Relaxed structures: Al2TiO5

A uniaxial stress strained Al2TiO5 along [001]. Positive strain is tensile. The atoms and the rest of the lattice relaxed, so that the only stress is the imposed one.

Al2TiO5 (Cmcm), relaxed in vdW-DF3-opt2 (Quantum ESPRESSO):
{"group": "Cmcm", "cell": {"a": 3.611, "b": 9.419, "c": 9.709}, "sites": [["Al", "8f", 0, 0.1404, 0.5564], ["O", "4c", 0, 0.2361, 0.75], ["O", "8f", 0, 0.0448, 0.1174], ["O", "8f", 0, 0.3124, 0.0669], ["Ti", "4c", 0, 0.1842, 0.25]]}

Al2TiO5 (Cmcm), -2% uniaxial strain along [001], relaxed in r2SCAN (our DFT code):
{"group": "Cmcm", "cell": {"a": 3.622, "b": 9.366, "c": 9.477}, "sites": [["Al", "8f", 0, 0.1403, 0.5573], ["O", "4c", 0, 0.2342, 0.75], ["O", "8f", 0, 0.0452, 0.1174], ["O", "8f", 0, 0.3133, 0.066], ["Ti", "4c", 0, 0.1869, 0.25]]}

Al2TiO5 (Cmcm), -2% uniaxial strain along [001], relaxed in PBEsol (our DFT code):
{"group": "Cmcm", "cell": {"a": 3.633, "b": 9.38, "c": 9.449}, "sites": [["Al", "8f", 0, 0.1405, 0.5576], ["O", "4c", 0, 0.2344, 0.75], ["O", "8f", 0, 0.0453, 0.118], ["O", "8f", 0, 0.3131, 0.0661], ["Ti", "4c", 0, 0.1876, 0.25]]}

Al2TiO5 (Cmcm), -2% uniaxial strain along [001], relaxed in vdW-DF3-opt2 (Quantum ESPRESSO):
{"group": "Cmcm", "cell": {"a": 3.641, "b": 9.438, "c": 9.515}, "sites": [["Al", "8f", 0, 0.1402, 0.5579], ["O", "4c", 0, 0.2347, 0.75], ["O", "8f", 0, 0.0454, 0.1178], ["O", "8f", 0, 0.3132, 0.0663], ["Ti", "4c", 0, 0.1869, 0.25]]}

Al2TiO5 (Cmcm), -1% uniaxial strain along [001], relaxed in vdW-DF3-opt2 (Quantum ESPRESSO):
{"group": "Cmcm", "cell": {"a": 3.626, "b": 9.428, "c": 9.612}, "sites": [["Al", "8f", 0, 0.1403, 0.5572], ["O", "4c", 0, 0.2353, 0.75], ["O", "8f", 0, 0.0451, 0.1176], ["O", "8f", 0, 0.3128, 0.0666], ["Ti", "4c", 0, 0.1856, 0.25]]}

Al2TiO5 (Cmcm), +1% uniaxial strain along [001], relaxed in vdW-DF3-opt2 (Quantum ESPRESSO):
{"group": "Cmcm", "cell": {"a": 3.597, "b": 9.412, "c": 9.806}, "sites": [["Al", "8f", 0, 0.1404, 0.5555], ["O", "4c", 0, 0.2371, 0.75], ["O", "8f", 0, 0.0444, 0.1172], ["O", "8f", 0, 0.312, 0.0671], ["Ti", "4c", 0, 0.1828, 0.25]]}

Al2TiO5 (Cmcm), +2% uniaxial strain along [001], relaxed in vdW-DF3-opt2 (Quantum ESPRESSO):
{"group": "Cmcm", "cell": {"a": 3.582, "b": 9.407, "c": 9.903}, "sites": [["Al", "8f", 0, 0.1405, 0.5545], ["O", "4c", 0, 0.2383, 0.75], ["O", "8f", 0, 0.044, 0.117], ["O", "8f", 0, 0.3115, 0.0673], ["Ti", "4c", 0, 0.1812, 0.25]]}

Al2TiO5 (Cmcm), +2% uniaxial strain along [001], other dimensions held, relaxed in vdW-DF3-opt2 (Quantum ESPRESSO):
{"group": "Cmcm", "cell": {"a": 3.612, "b": 9.419, "c": 9.903}, "sites": [["Al", "8f", 0, 0.141, 0.5548], ["O", "4c", 0, 0.2392, 0.75], ["O", "8f", 0, 0.0439, 0.117], ["O", "8f", 0, 0.3114, 0.0672], ["Ti", "4c", 0, 0.1812, 0.25]]}
